Computed properties of Sc4BP2 (I4/mmm)

Sc4BP2 was built from Sc4BSb2 (I4/mmm) by replacing Sb by P.

The geometry is from r2SCAN (VASP, 520 eV cutoff) under symmetry constraints. Single-point runs followed with the hybrid HSE06 (VASP). Values from PBEsol (GPAW) and the machine-learned potential PET-OMAD-S follow a separate relaxation.

Computing times, on virtual CPUs of a shared Intel Xeon server
Method | k-points | One run
r2SCAN (VASP) | 8×8×8 | not given
r2SCAN (GPAW) | 8×8×8 | 41 min on 8 CPUs
PBEsol (GPAW) | 8×8×8 | 12 min on 8 CPUs
SCAN+rVV10 (VASP) | 8×8×8 | not given
HSE06 (VASP) | 8×8×8 | not given
PET-OMAD-S | n/a | under 1 s on 1 CPU
One run is the wall time to compute the 7-atom cell from scratch, at fixed geometry with those k-points, plus any analysis of its bands, orbitals and charges, which differs between methods. HSE06 (VASP) takes its exact exchange from every second k-point along each axis.

A machine-learned potential finds that this structure, once disturbed, distorts and gains at least 60 meV per atom. The formation energy's elemental references include orthorhombic P. HSE06 tends to make a metal's bands too wide and its moments too large, so a GGA is often nearer to measurement. The density of states is a broadened average over interpolated bands, and can be 20% or more from the value at the Fermi level itself.

data_Sc4BP2
_symmetry_space_group_name_H-M 'I4/mmm'
_symmetry_Int_Tables_number 139
_cell_length_a 4.382
_cell_length_b 4.382
_cell_length_c 13.677
_cell_angle_alpha 90
_cell_angle_beta 90
_cell_angle_gamma 90
loop_
_atom_site_label
_atom_site_fract_x
_atom_site_fract_y
_atom_site_fract_z
B1 0 0 0
Sc1 0 0.5 0
Sc2 0 0 0.1705
P1 0 0 0.3623

Formation energy (eV/atom): r2SCAN gives −0.928, PBEsol gives −0.850, PET-OMAD-S gives −0.847
Volume per atom (Å³): r2SCAN gives 18.76, PBEsol gives 18.11, PET-OMAD-S gives 18.12
Bulk modulus (GPa): PET-OMAD-S gives 88
Density of states at E_F (states/eV per atom): r2SCAN gives 0.57, HSE06 gives 0.44, PBEsol gives 0.61

It has no band gap in r2SCAN, and the states at the Fermi level are mainly Sc d. It has none in HSE06 either.

At 0 K, PET-OMAD-S finds it unstable, with imaginary vibration in a supercell of 28 atoms (down to 85i cm⁻¹).